Relaxed structures: Cs2AgBiIBr5

Hydrostatic pressure was applied to Cs2AgBiIBr5. The atoms and the lattice relaxed at each pressure.

Cs2AgBiIBr5 (I4mm), relaxed in PBE (CP2K):
{"group": "I4mm", "cell": {"a": 8.173, "c": 11.84}, "sites": [["Ag", "2a", 0, 0, 0.4899], ["Bi", "2a", 0, 0, 0.0042], ["Br", "2a", 0, 0, 0.2521], ["Br", "8c", 0.249, 0.249, 0.5013], ["Cs", "4b", 0, 0.5, 0.2524], ["I", "2a", 0, 0, 0.7438]]}

Cs2AgBiIBr5 (I4mm), at 2 GPa, relaxed in PBEsol (Quantum ESPRESSO):
{"group": "I4mm", "cell": {"a": 7.765, "c": 11.278}, "sites": [["Ag", "2a", 0, 0, 0.4905], ["Bi", "2a", 0, 0, 0.0046], ["Br", "2a", 0, 0, 0.2548], ["Br", "8c", 0.245, 0.245, 0.5005], ["Cs", "4b", 0, 0.5, 0.2533], ["I", "2a", 0, 0, 0.7415]]}

Cs2AgBiIBr5 (I4mm), at 2 GPa, relaxed in PBE (CP2K):
{"group": "I4mm", "cell": {"a": 7.948, "c": 11.554}, "sites": [["Ag", "2a", 0, 0, 0.4896], ["Bi", "2a", 0, 0, 0.0043], ["Br", "2a", 0, 0, 0.2534], ["Br", "8c", 0.2463, 0.2463, 0.5012], ["Cs", "4b", 0, 0.5, 0.2525], ["I", "2a", 0, 0, 0.7427]]}

Cs2AgBiIBr5 (I4mm), at 4 GPa, relaxed in PBEsol (Quantum ESPRESSO):
{"group": "I4mm", "cell": {"a": 7.637, "c": 11.099}, "sites": [["Ag", "2a", 0, 0, 0.4902], ["Bi", "2a", 0, 0, 0.0047], ["Br", "2a", 0, 0, 0.2553], ["Br", "8c", 0.2442, 0.2442, 0.5008], ["Cs", "4b", 0, 0.5, 0.2527], ["I", "2a", 0, 0, 0.7411]]}

Cs2AgBiIBr5 (I4mm), at 4 GPa, relaxed in PBE (CP2K):
{"group": "I4mm", "cell": {"a": 7.797, "c": 11.343}, "sites": [["Ag", "2a", 0, 0, 0.4894], ["Bi", "2a", 0, 0, 0.0043], ["Br", "2a", 0, 0, 0.2541], ["Br", "8c", 0.2451, 0.2451, 0.5013], ["Cs", "4b", 0, 0.5, 0.2526], ["I", "2a", 0, 0, 0.7419]]}

Cs2AgBiIBr5 (I4mm), at 6 GPa, relaxed in PBEsol (Quantum ESPRESSO):
{"group": "I4mm", "cell": {"a": 7.536, "c": 10.957}, "sites": [["Ag", "2a", 0, 0, 0.4898], ["Bi", "2a", 0, 0, 0.0045], ["Br", "2a", 0, 0, 0.2554], ["Br", "8c", 0.2437, 0.2437, 0.501], ["Cs", "4b", 0, 0.5, 0.2528], ["I", "2a", 0, 0, 0.7406]]}

Cs2AgBiIBr5 (I4mm), at 6 GPa, relaxed in PBE (CP2K):
{"group": "I4mm", "cell": {"a": 7.681, "c": 11.178}, "sites": [["Ag", "2a", 0, 0, 0.4892], ["Bi", "2a", 0, 0, 0.0043], ["Br", "2a", 0, 0, 0.2545], ["Br", "8c", 0.2443, 0.2443, 0.5014], ["Cs", "4b", 0, 0.5, 0.2526], ["I", "2a", 0, 0, 0.7413]]}
